Computed properties of HfTa2Ru3 (P4/mmm)

This crystal was modelled from HfZr2Ru3 (P4/mmm) by replacing Zr by Ta.

Our DFT code relaxed the cell in r2SCAN, with our DFT code's soft PAW datasets, plane waves to 500 eV, Gaussian smearing of 0.1 eV. A copy was also relaxed with PBEsol (our DFT code).

Computing times, on virtual CPUs of a shared AMD EPYC server
Method | k-points | One run
r2SCAN (our DFT code) | 12×12×4 | 61 s on 1 CPU
PBEsol (our DFT code) | 12×12×4 | 39 s on 1 CPU
MS2 (GPAW) | 12×12×4 | not given
MS1 (VASP) | 12×12×4 | not given
HSE06 (our DFT code) | 10×10×3 | 61 s on 4 CPUs
HISS (our DFT code) | 10×10×3 | 52 s on 4 CPUs
One run is the wall time to compute the 6-atom cell from scratch, at fixed geometry with those k-points, plus any analysis of its bands, orbitals and charges, which differs between methods.

The plasma energy is the unscreened one, from the bands' slopes on the Fermi surface, which was sampled on a fine grid of its own, and not on the k-mesh. It is not the plasmon's energy, which is shifted by transitions between bands. Among metals that have been measured, Drude fits to optical data mostly come within 10% of such values for simple and noble metals. They are up to about 40% lower for transition metals and their compounds, and lower still for strongly correlated ones. The mean over directions is a root mean square. Spin-orbit coupling can matter with Hf and Ta: in tests on metals with 5d elements, it lowered the plasma energy by 5% typically and 17% at most. The product ρλ of resistivity and mean free path follows from the Fermi surface alone, which was sampled on a fine grid of its own, and not on the k-mesh. It assumes one mean free path λ for all electrons, and gives neither ρ nor λ by itself. The smaller it is, the less resistivity a thin film's or wire's surfaces add. As a guide to real films it is rough: among metals that have been measured, fits to resistivity against thickness match it for some, and are larger for most, at times tenfold. The mean over directions is a harmonic one, and can be far from the value in any one direction: here the values in the basal plane and along c differ by a factor of up to 2.3. Spin-orbit coupling can matter with Hf and Ta: in tests on W and Pt, it raised ρλ by 10 to 25%.

data_HfTa2Ru3
_symmetry_space_group_name_H-M 'P4/mmm'
_symmetry_Int_Tables_number 123
_cell_length_a 3.2
_cell_length_b 3.2
_cell_length_c 9.416
_cell_angle_alpha 90
_cell_angle_beta 90
_cell_angle_gamma 90
loop_
_atom_site_label
_atom_site_fract_x
_atom_site_fract_y
_atom_site_fract_z
Ta1 0 0 0.3372
Ru1 0.5 0.5 0.5
Ru2 0.5 0.5 0.1733
Hf1 0 0 0

Property | Method and value
Formation energy (eV/atom) | r2SCAN gives −0.500, PBEsol gives −0.428
Volume per atom (Å³) | r2SCAN gives 16.07, PBEsol gives 15.81
Drude plasma energy (mean over directions), in eV | r2SCAN gives 4.74, PBEsol gives 4.87
Resistivity times mean free path, ρλ (mean over directions), in 10⁻¹⁶ Ω m² | r2SCAN gives 9.14, PBEsol gives 8.68

It has no band gap in r2SCAN, and the states at the Fermi level are mainly Ru d and Ta d. It has none in HSE06 or HISS either.

At 0 K, PBEsol finds it unstable against strain.